Relaxed structures from a DFT study of B on Ti's site in TiO2 (P42/mnm)

They can include metastable forms and reference structures, such as a clean host or a free molecule. Learned potentials proposed many of the starting structures, and made any amorphous part.

A periodic cell (BO52Ti25, net moment 1 μB), relaxed in HSE06:
78
Lattice="9.1927 0 -2.9531 0 4.5963 -8.8593 4.5963 9.1927 0" pbc="T T T"
O 8.198 5.369 -10.505
O 8.324 10.062 -10.351
Ti 6.765 6.984 -10.318
O 10.103 8.313 -10.347
Ti 11.427 11.435 -10.258
O 10.08 12.894 -10.33
Ti 9.261 4.546 -8.976
Ti 4.636 4.539 -8.867
O 6.002 6.012 -8.87
O 10.565 6.043 -8.871
O 1.459 6.081 -8.876
O 3.224 7.827 -8.866
O 7.815 7.754 -8.887
Ti 9.127 9.201 -8.887
O 6.025 10.6 -8.853
O 7.809 12.373 -8.856
O 12.373 12.384 -8.851
Ti 4.559 9.165 -8.82
O 10.602 10.602 -8.849
Ti 2.236 6.861 -7.452
Ti 11.525 7.014 -7.465
O 5.486 3.731 -7.371
O 3.693 5.494 -7.386
O 8.295 5.48 -7.362
Ti 6.964 6.824 -7.36
O 5.495 8.321 -7.394
O 10.093 8.311 -7.383
O 3.725 10.125 -7.38
O 8.322 10.073 -7.386
O 12.921 10.095 -7.396
Ti 6.855 11.519 -7.402
Ti 11.645 11.428 -7.334
O 0.984 3.632 -7.201
Ti 4.558 4.624 -5.987
Ti 9.237 4.578 -5.959
O 3.242 3.178 -5.872
O 7.828 3.152 -5.863
O 6.006 6.008 -5.914
O 10.603 6.017 -5.895
O 3.211 7.818 -5.898
O 7.802 7.782 -5.921
Ti 4.678 9.227 -5.93
Ti 9.184 9.194 -5.94
O 6.047 10.555 -5.883
O 10.626 10.592 -5.877
Ti 11.39 6.904 -4.496
Ti 2.357 2.335 -4.419
Ti 6.7 2.45 -4.412
O 0.898 3.706 -4.45
O 5.47 3.746 -4.427
O 10.11 3.723 -4.438
O 3.687 5.537 -4.431
O 8.321 5.474 -4.447
Ti 6.967 6.793 -4.42
O 5.517 8.283 -4.422
O 10.085 8.311 -4.434
O 8.291 10.08 -4.427
O 8.217 0.758 -4.066
O 3.204 3.222 -2.976
O 7.797 3.179 -2.976
Ti 9.212 4.54 -2.965
O 6.032 5.957 -2.988
O 10.638 6.025 -2.954
O 7.844 7.749 -2.987
Ti 4.767 9.055 -2.955
Ti 9.11 9.176 -2.961
O 1.374 1.424 -2.936
O 5.949 1.438 -2.95
Ti 4.482 4.721 -2.946
O 3.183 7.857 -2.933
O 12.33 7.977 -2.93
B 12.668 9.272 -2.808
O 5.596 8.216 -1.644
O 3.697 0.879 -1.483
O 5.484 3.731 -1.485
O 3.718 5.556 -1.47
Ti 6.848 6.913 -1.452
Ti 2.272 2.242 -1.449

A periodic cell (BO52Ti25, charge +3), relaxed in DD-RSH-CAM:
78
Lattice="9.1927 0 -2.9531 0 4.5963 -8.8593 4.5963 9.1927 0" pbc="T T T"
O 8.442 5.63 -10.559
O 10.128 8.287 -10.362
O 8.409 10.039 -10.353
O 10.078 12.877 -10.356
Ti 6.886 6.932 -10.339
Ti 11.477 11.433 -10.247
Ti 4.57 4.573 -8.918
Ti 9.102 4.635 -8.879
O 1.253 6 -8.886
O 6.052 5.981 -8.9
O 10.611 5.976 -8.883
O 3.167 7.739 -8.9
O 7.814 7.778 -8.872
Ti 4.544 9.198 -8.919
O 6.051 10.521 -8.921
O 7.76 12.351 -8.91
O 12.331 12.447 -8.865
Ti 9.282 9.015 -8.833
O 10.637 10.585 -8.844
O 4.693 12.855 -8.717
O 5.286 12.669 -7.483
O 5.453 3.691 -7.389
O 3.697 5.48 -7.432
O 8.306 5.498 -7.427
Ti 2.341 6.875 -7.422
Ti 6.856 6.876 -7.377
O 5.487 8.272 -7.413
O 10.125 8.263 -7.386
O 3.716 10.031 -7.383
O 8.352 10.053 -7.405
O 12.88 10.125 -7.42
Ti 6.986 11.339 -7.446
Ti 11.388 11.561 -7.343
O 3.13 3.187 -5.974
Ti 4.661 9.152 -5.995
O 7.799 3.206 -5.917
Ti 4.581 4.64 -5.928
Ti 9.122 4.603 -5.902
O 5.983 6.01 -5.921
O 10.646 6.019 -5.921
O 3.2 7.749 -5.939
O 7.767 7.79 -5.903
Ti 9.185 9.193 -5.855
O 6.025 10.547 -5.945
O 10.66 10.579 -5.889
Ti 2.237 2.375 -4.518
O 0.861 3.713 -4.54
O 5.473 3.706 -4.463
O 10.101 3.725 -4.484
O 8.343 5.502 -4.452
Ti 2.317 6.847 -4.511
Ti 11.492 6.874 -4.539
O 8.33 10.065 -4.456
Ti 6.877 2.358 -4.383
O 3.711 5.484 -4.446
Ti 6.864 6.992 -4.399
O 5.438 8.343 -4.381
O 10.112 8.289 -4.418
O 8.449 0.957 -4.225
Ti 4.44 9.372 -3.095
B 9.111 0.955 -2.965
O 1.373 1.382 -2.963
O 6.002 1.429 -2.963
O 3.159 3.166 -3.002
O 7.78 3.248 -2.984
Ti 4.637 4.602 -2.976
Ti 9.326 4.587 -3.03
O 10.67 6.045 -2.964
Ti 9.241 9.207 -2.975
O 6.009 6.004 -2.936
O 12.592 7.719 -2.855
O 3.251 7.839 -2.896
O 7.748 7.78 -2.931
Ti 2.329 2.272 -1.586
O 3.698 0.884 -1.489
O 5.481 3.69 -1.509
O 3.709 5.46 -1.504
Ti 7.131 6.637 -1.489

A periodic cell (BO52Ti25, charge +2, net moment 1 μB), relaxed in DD-RSH-CAM:
78
Lattice="9.1927 0 -2.9531 0 4.5963 -8.8593 4.5963 9.1927 0" pbc="T T T"
O 8.463 5.57 -10.552
Ti 6.89 6.937 -10.351
Ti 11.488 11.508 -10.38
O 10.042 12.879 -10.355
O 10.122 8.29 -10.34
O 8.354 9.996 -10.346
Ti 4.571 4.553 -8.909
Ti 9.06 4.693 -8.862
O 6.036 5.974 -8.904
O 10.604 5.986 -8.881
O 1.258 6.156 -8.889
O 3.19 7.76 -8.895
O 7.8 7.756 -8.874
Ti 4.546 9.233 -8.914
O 6.034 10.554 -8.901
O 7.815 12.312 -8.896
O 12.365 12.434 -8.918
Ti 9.348 9.059 -8.834
O 10.595 10.567 -8.825
O 5.244 13.174 -8.736
O 5.523 12.85 -7.532
O 5.473 3.698 -7.392
O 3.685 5.468 -7.423
O 8.276 5.495 -7.431
Ti 2.362 6.896 -7.378
Ti 6.837 6.91 -7.409
O 10.114 8.25 -7.373
O 5.483 8.284 -7.409
O 8.347 10.021 -7.392
O 3.711 10.052 -7.404
O 12.879 10.123 -7.424
Ti 7.053 11.299 -7.401
Ti 11.386 11.53 -7.398
O 3.163 3.163 -5.953
O 10.589 5.979 -5.969
Ti 4.615 9.135 -5.984
O 6.007 10.577 -5.96
O 7.794 3.172 -5.916
Ti 4.599 4.641 -5.919
Ti 9.155 4.619 -5.897
O 5.966 6.011 -5.923
O 3.205 7.773 -5.936
O 7.754 7.777 -5.904
O 10.658 10.557 -5.902
Ti 9.185 9.145 -5.837
Ti 2.204 2.38 -4.497
O 0.847 3.714 -4.543
O 5.487 3.696 -4.458
O 10.083 3.724 -4.508
O 8.292 5.484 -4.456
O 8.31 10.06 -4.454
Ti 6.898 2.339 -4.429
O 3.712 5.472 -4.447
Ti 2.282 6.807 -4.415
Ti 6.873 6.948 -4.397
Ti 11.515 6.931 -4.406
O 5.429 8.348 -4.384
O 10.047 8.267 -4.42
O 8.499 0.882 -4.224
Ti 4.436 9.353 -3.092
O 1.373 1.387 -2.964
O 5.993 1.4 -2.969
O 3.156 3.178 -3.001
O 7.773 3.196 -2.985
Ti 4.625 4.583 -2.974
Ti 9.299 4.559 -3.019
O 10.555 5.929 -2.967
O 12.248 7.654 -2.962
Ti 9.206 9.254 -2.968
B 9.188 0.849 -2.949
O 5.991 6.001 -2.929
O 3.215 7.821 -2.918
O 7.724 7.771 -2.922
O 3.674 0.885 -1.479
Ti 2.318 2.296 -1.547
O 5.492 3.69 -1.514
O 3.7 5.454 -1.505
Ti 7.12 6.637 -1.476

A periodic cell (BO52Ti25, charge +1), relaxed in DD-RSH-CAM:
78
Lattice="9.1927 0 -2.9531 0 4.5963 -8.8593 4.5963 9.1927 0" pbc="T T T"
O 8.283 5.372 -10.643
Ti 6.944 6.873 -10.374
O 10.12 8.254 -10.372
O 8.379 10.024 -10.338
Ti 11.507 11.459 -10.275
O 10.092 12.885 -10.347
Ti 9.225 4.561 -9.04
O 1.373 5.856 -9.048
Ti 4.61 4.615 -8.905
O 6.034 5.972 -8.878
O 10.571 6.001 -8.873
O 3.149 7.728 -8.871
O 7.855 7.699 -8.902
Ti 4.576 9.201 -8.9
O 6.012 10.611 -8.897
O 10.636 10.595 -8.885
O 7.814 12.339 -8.869
O 12.357 12.413 -8.871
Ti 9.27 9.034 -8.82
O 5.493 3.718 -7.383
O 3.695 5.451 -7.392
O 8.291 5.481 -7.372
Ti 6.907 6.802 -7.364
O 5.496 8.278 -7.415
O 10.123 8.281 -7.371
O 8.327 10.009 -7.427
O 3.744 10.092 -7.389
O 12.878 10.104 -7.395
Ti 6.889 11.49 -7.423
Ti 11.41 11.585 -7.37
Ti 2.355 6.899 -7.29
O 1 3.537 -7.077
Ti 9.158 4.623 -5.969
Ti 4.734 9.17 -5.984
O 3.261 3.128 -5.879
O 7.791 3.171 -5.904
Ti 4.534 4.574 -5.897
O 5.998 6.014 -5.896
O 10.616 6.02 -5.908
O 3.204 7.746 -5.931
O 7.759 7.78 -5.893
Ti 9.123 9.25 -5.898
O 6.065 10.49 -5.885
O 10.556 10.636 -5.934
O 10.111 3.704 -4.451
Ti 6.845 2.317 -4.427
Ti 2.245 2.357 -4.432
O 0.893 3.694 -4.417
O 5.489 3.739 -4.421
O 3.698 5.477 -4.426
O 8.324 5.484 -4.414
Ti 2.308 6.849 -4.365
Ti 6.868 6.945 -4.412
Ti 11.502 6.973 -4.399
O 5.442 8.318 -4.376
O 10.085 8.298 -4.436
O 8.3 10.043 -4.42
O 12.67 10.012 -4.343
Ti 9.28 4.539 -3.056
O 12.465 7.958 -3.061
B 13.096 9.304 -3.098
Ti 4.448 9.37 -3.058
O 3.195 3.147 -2.984
O 7.788 3.193 -2.967
O 10.675 6.03 -2.96
Ti 9.218 9.192 -2.973
O 1.361 1.374 -2.942
O 5.942 1.445 -2.948
Ti 4.65 4.617 -2.942
O 5.993 6.029 -2.902
O 3.242 7.786 -2.95
O 7.748 7.783 -2.911
O 3.726 0.871 -1.479
Ti 2.35 2.288 -1.514
O 5.493 3.701 -1.475
O 3.71 5.47 -1.471
Ti 7.147 6.676 -1.46
O 5.376 9.195 -0.458

A periodic cell (BO52Ti25, charge -1), relaxed in DD-RSH-CAM:
78
Lattice="9.1927 0 -2.9531 0 4.5963 -8.8593 4.5963 9.1927 0" pbc="T T T"
O 8.187 5.35 -10.581
O 10.105 8.321 -10.35
Ti 6.802 6.98 -10.334
O 8.329 10.071 -10.338
Ti 11.473 11.45 -10.294
O 10.072 12.901 -10.325
Ti 9.244 4.562 -9.025
Ti 4.627 4.568 -8.862
O 6.006 6.012 -8.867
O 10.564 6.035 -8.887
O 1.52 6.099 -8.86
O 7.82 7.744 -8.896
O 3.238 7.843 -8.858
Ti 9.182 9.184 -8.891
O 6.031 10.608 -8.853
O 10.613 10.609 -8.861
O 7.799 12.374 -8.852
O 12.371 12.394 -8.859
Ti 4.568 9.19 -8.782
O 5.494 3.722 -7.379
O 3.716 5.484 -7.367
O 8.289 5.486 -7.369
Ti 6.938 6.84 -7.364
Ti 2.265 6.874 -7.436
O 5.496 8.325 -7.376
O 10.094 8.306 -7.386
O 3.721 10.135 -7.384
O 8.323 10.061 -7.395
O 12.906 10.101 -7.385
Ti 11.598 11.447 -7.363
Ti 6.875 11.501 -7.386
O 0.994 3.612 -7.174
Ti 9.212 4.6 -5.975
O 7.823 3.148 -5.879
O 3.247 3.161 -5.867
Ti 4.577 4.583 -5.945
O 6.012 6.01 -5.912
O 10.599 6.01 -5.904
O 3.216 7.806 -5.879
O 7.791 7.786 -5.918
Ti 9.177 9.194 -5.93
O 6.051 10.553 -5.868
O 10.608 10.605 -5.901
Ti 4.684 9.187 -5.816
Ti 11.413 6.89 -4.489
Ti 2.339 6.975 -4.488
Ti 2.312 2.332 -4.407
Ti 6.785 2.368 -4.426
O 0.894 3.71 -4.45
O 5.499 3.716 -4.429
O 10.098 3.728 -4.432
O 3.704 5.503 -4.431
O 8.316 5.484 -4.446
Ti 6.904 6.861 -4.412
O 5.497 8.296 -4.394
O 10.079 8.308 -4.446
O 8.293 10.07 -4.423
O 12.786 9.941 -4.174
O 5.955 1.436 -2.956
O 3.207 3.214 -2.974
O 7.774 3.212 -2.956
Ti 9.171 4.566 -2.991
O 6.042 5.958 -2.981
O 10.638 6.033 -2.959
O 7.839 7.749 -2.98
O 3.175 7.804 -2.958
Ti 9.131 9.182 -2.954
O 1.373 1.434 -2.916
Ti 4.532 4.662 -2.936
O 12.31 7.963 -2.947
B 12.65 9.297 -2.947
Ti 4.65 9.15 -2.766
O 5.589 8.203 -1.669
O 3.708 0.882 -1.484
O 5.489 3.722 -1.477
O 3.722 5.539 -1.481
Ti 6.88 6.901 -1.453
Ti 2.276 2.281 -1.433

A periodic cell (BO52Ti25, net moment 1 μB), relaxed in DD-RSH-CAM:
78
Lattice="9.1927 0 -2.9531 0 4.5963 -8.8593 4.5963 9.1927 0" pbc="T T T"
O 8.198 5.356 -10.496
Ti 6.763 6.985 -10.327
O 10.098 8.32 -10.349
O 8.327 10.057 -10.349
Ti 11.421 11.443 -10.257
O 10.072 12.891 -10.323
Ti 9.267 4.538 -8.955
Ti 4.622 4.544 -8.869
O 6 6.019 -8.876
O 10.573 6.041 -8.878
O 1.487 6.117 -8.878
O 3.233 7.839 -8.866
O 7.802 7.756 -8.894
Ti 9.131 9.197 -8.884
O 6.025 10.612 -8.855
O 7.801 12.374 -8.857
Ti 4.565 9.18 -8.826
O 10.602 10.601 -8.848
O 12.374 12.371 -8.844
Ti 11.518 7.005 -7.462
O 5.476 3.738 -7.374
O 3.695 5.494 -7.389
O 8.294 5.48 -7.357
Ti 6.962 6.823 -7.371
Ti 2.248 6.88 -7.448
O 5.489 8.33 -7.396
O 10.091 8.312 -7.384
O 3.722 10.127 -7.382
O 8.326 10.063 -7.385
O 12.926 10.095 -7.393
Ti 6.86 11.518 -7.394
Ti 11.636 11.42 -7.338
O 0.994 3.618 -7.168
Ti 4.553 4.627 -5.986
O 3.24 3.179 -5.867
O 7.812 3.151 -5.864
Ti 9.228 4.58 -5.948
O 6.013 6.007 -5.919
O 10.602 6.02 -5.896
O 3.209 7.819 -5.891
O 7.804 7.775 -5.925
Ti 4.662 9.233 -5.937
Ti 9.185 9.192 -5.938
O 6.046 10.557 -5.877
O 10.626 10.602 -5.869
Ti 11.396 6.902 -4.498
Ti 2.352 2.325 -4.417
Ti 6.693 2.463 -4.41
O 0.897 3.705 -4.436
O 10.102 3.727 -4.438
O 5.462 3.754 -4.434
O 3.691 5.536 -4.43
O 8.318 5.473 -4.445
Ti 6.966 6.797 -4.427
O 5.52 8.281 -4.443
O 10.085 8.308 -4.439
O 8.298 10.075 -4.424
O 8.22 0.735 -4.046
O 5.956 1.441 -2.955
O 3.205 3.227 -2.983
O 7.782 3.184 -2.976
Ti 9.205 4.542 -2.961
O 6.034 5.958 -2.996
O 10.639 6.029 -2.956
O 7.846 7.748 -2.995
Ti 4.781 9.043 -2.977
Ti 9.119 9.167 -2.959
O 1.389 1.414 -2.931
Ti 4.492 4.716 -2.948
O 3.186 7.847 -2.934
O 12.309 7.97 -2.917
B 12.664 9.254 -2.784
O 5.608 8.202 -1.675
O 3.7 0.878 -1.492
Ti 2.285 2.262 -1.451
O 5.479 3.733 -1.483
O 3.716 5.554 -1.479
Ti 6.854 6.911 -1.46
